Relaxed structures: Zn5S3SeTe

In Zn5S3SeTe, every Zn atom was replaced by Cd or Hg. Each began in the structure of Zn5S3SeTe, and the atoms and the lattice relaxed within its symmetry.

Zn5S3SeTe (R3m), relaxed in r2SCAN:
{"group": "R3m", "cell": {"a": 3.954, "c": 48.545}, "sites": [["S", "3a", 0, 0, 0.2175], ["S", "3a", 0, 0, 0.4879], ["S", "3a", 0, 0, 0.9469], ["Se", "3a", 0, 0, 0.6792], ["Te", "3a", 0, 0, 0.0857], ["Zn", "3a", 0, 0, 0.14], ["Zn", "3a", 0, 0, 0.2657], ["Zn", "3a", 0, 0, 0.5362], ["Zn", "3a", 0, 0, 0.7293], ["Zn", "3a", 0, 0, 0.9949]]}

Cd5S3SeTe (R3m), relaxed in r2SCAN:
{"group": "R3m", "cell": {"a": 4.287, "c": 52.549}, "sites": [["Cd", "3a", 0, 0, 0.0049], ["Cd", "3a", 0, 0, 0.2704], ["Cd", "3a", 0, 0, 0.4638], ["Cd", "3a", 0, 0, 0.7343], ["Cd", "3a", 0, 0, 0.86], ["S", "3a", 0, 0, 0.0534], ["S", "3a", 0, 0, 0.5124], ["S", "3a", 0, 0, 0.7829], ["Se", "3a", 0, 0, 0.3207], ["Te", "3a", 0, 0, 0.9139]]}

Hg5S3SeTe (R3m), relaxed in r2SCAN:
{"group": "R3m", "cell": {"a": 4.314, "c": 53.071}, "sites": [["Hg", "3a", 0, 0, 0.005], ["Hg", "3a", 0, 0, 0.2706], ["Hg", "3a", 0, 0, 0.4637], ["Hg", "3a", 0, 0, 0.7342], ["Hg", "3a", 0, 0, 0.8604], ["S", "3a", 0, 0, 0.0532], ["S", "3a", 0, 0, 0.5125], ["S", "3a", 0, 0, 0.7828], ["Se", "3a", 0, 0, 0.3203], ["Te", "3a", 0, 0, 0.914]]}
